Crystal record: FeCo3Ga4 (P4/mmm)

The starting structure is a calculated one from the Alexandria database (agm005990616).

How was it computed?
We optimised the atoms and lattice with plane-wave r2SCAN in our DFT code, keeping the symmetry. We then ran r2SCAN+SOC (VASP) on the result. For comparison we relaxed it with PBEsol (our DFT code).

Computing times, on virtual CPUs of a shared Intel Xeon server
Method | k-points | One run
r2SCAN (our DFT code) | 12×12×3 | 86 s on 2 CPUs
PBEsol (our DFT code) | 12×12×3 | 52 s on 2 CPUs
r2SCAN+SOC (VASP) | 12×12×3 | not given
r2SCAN-L (VASP) | 12×12×3 | not given
r2SCAN+rVV10 (our DFT code) | 12×12×3 | 2.7 min on 2 CPUs
HSE12 (our DFT code) | 11×11×3 | 2.1 min on 12 CPUs
HSE06 (our DFT code) | 11×11×3 | 92 s on 12 CPUs
PBEsol+DMFT (w2dynamics) | 12×12×4 | not given
One run is the wall time to compute the 8-atom cell from scratch, at fixed geometry with those k-points, plus any analysis of its bands, orbitals and charges, which differs between methods. DMFT's k-points and times are for primitive cells, which can have fewer atoms, and one run covers its bands and all the iterations of its loop.

r2SCAN tends to overstate a metal's moments. The density of states is a broadened average over interpolated bands, and can be 20% or more from the value at the Fermi level itself. The spins were started parallel, and another order may lie lower.

Where are the atoms?
The crystal is tetragonal (P4/mmm). Its primitive cell in extended XYZ format, in Å:
8
Lattice="2.8328 0 0 0 2.8328 0 0 0 11.9362" pbc="T T T"
Fe 0 0 0
Co 0 0 5.968
Co 0 0 3.105
Co 0 0 8.831
Ga 1.416 1.416 1.672
Ga 1.416 1.416 10.264
Ga 1.416 1.416 4.533
Ga 1.416 1.416 7.403

What does the calculation predict?
Property | Method and value
Formation energy (eV/atom) | PBEsol gives −0.290
Bulk modulus (GPa) | PBEsol gives 201
Density of states within 0.4 eV of E_F (states/eV per atom) | PBEsol gives 0.68, r2SCAN+SOC gives 0.52
Shear modulus (GPa) | PBEsol gives 96

The hybrid HSE12 in our DFT code disagrees on the density of states within 0.4 eV of E_F, giving 0.24 states/eV per atom. The hybrid HSE06 in our DFT code disagrees on the density of states within 0.4 eV of E_F, giving 0.29 states/eV per atom. r2SCAN in the program VASP has no result, as it failed a test of convergence. Local-orbital vdW-DF2 in the program SIESTA has no result, as it failed a test of convergence.

What is known of its stability?
At 0 K, PBEsol finds no imaginary vibration at the zone centre, though the hybrid HSE12 in our DFT code finds almost no stiffness against one strain.